Relaxed structures: TaW4

In TaW4, every Ta atom was replaced by Al, Ti or Nb. Each began in the structure of TaW4, and the atoms and the lattice relaxed within its symmetry.

TaW4 (I4/m), relaxed in SG4 (VASP):
{"group": "I4/m", "cell": {"a": 7.114, "c": 3.177}, "sites": [["Ta", "2a", 0, 0, 0], ["W", "8h", 0.101, 0.6973, 0.5]]}

TaW4 (I4/m), relaxed in r2SCAN+SOC (our DFT code):
{"group": "I4/m", "cell": {"a": 7.141, "c": 3.189}, "sites": [["Ta", "2a", 0, 0, 0], ["W", "8h", 0.1014, 0.697, 0.5]]}

TaW4 (I4/m), relaxed in optB88-vdW (CP2K):
{"group": "I4/m", "cell": {"a": 7.166, "c": 3.201}, "sites": [["Ta", "2a", 0, 0, 0], ["W", "8h", 0.1011, 0.6972, 0.5]]}

AlW4 (I4/m), relaxed in SG4 (VASP):
{"group": "I4/m", "cell": {"a": 6.996, "c": 3.17}, "sites": [["Al", "2a", 0, 0, 0], ["W", "8h", 0.1081, 0.6942, 0.5]]}

TiW4 (I4/m), relaxed in SG4 (VASP):
{"group": "I4/m", "cell": {"a": 7.054, "c": 3.142}, "sites": [["Ti", "2a", 0, 0, 0], ["W", "8h", 0.1024, 0.6978, 0.5]]}

NbW4 (I4/m), relaxed in SG4 (VASP):
{"group": "I4/m", "cell": {"a": 7.11, "c": 3.173}, "sites": [["Nb", "2a", 0, 0, 0], ["W", "8h", 0.1002, 0.6978, 0.5]]}

NbW4 (I4/m), relaxed in optB88-vdW (CP2K):
{"group": "I4/m", "cell": {"a": 7.174, "c": 3.201}, "sites": [["Nb", "2a", 0, 0, 0], ["W", "8h", 0.1003, 0.6972, 0.5]]}
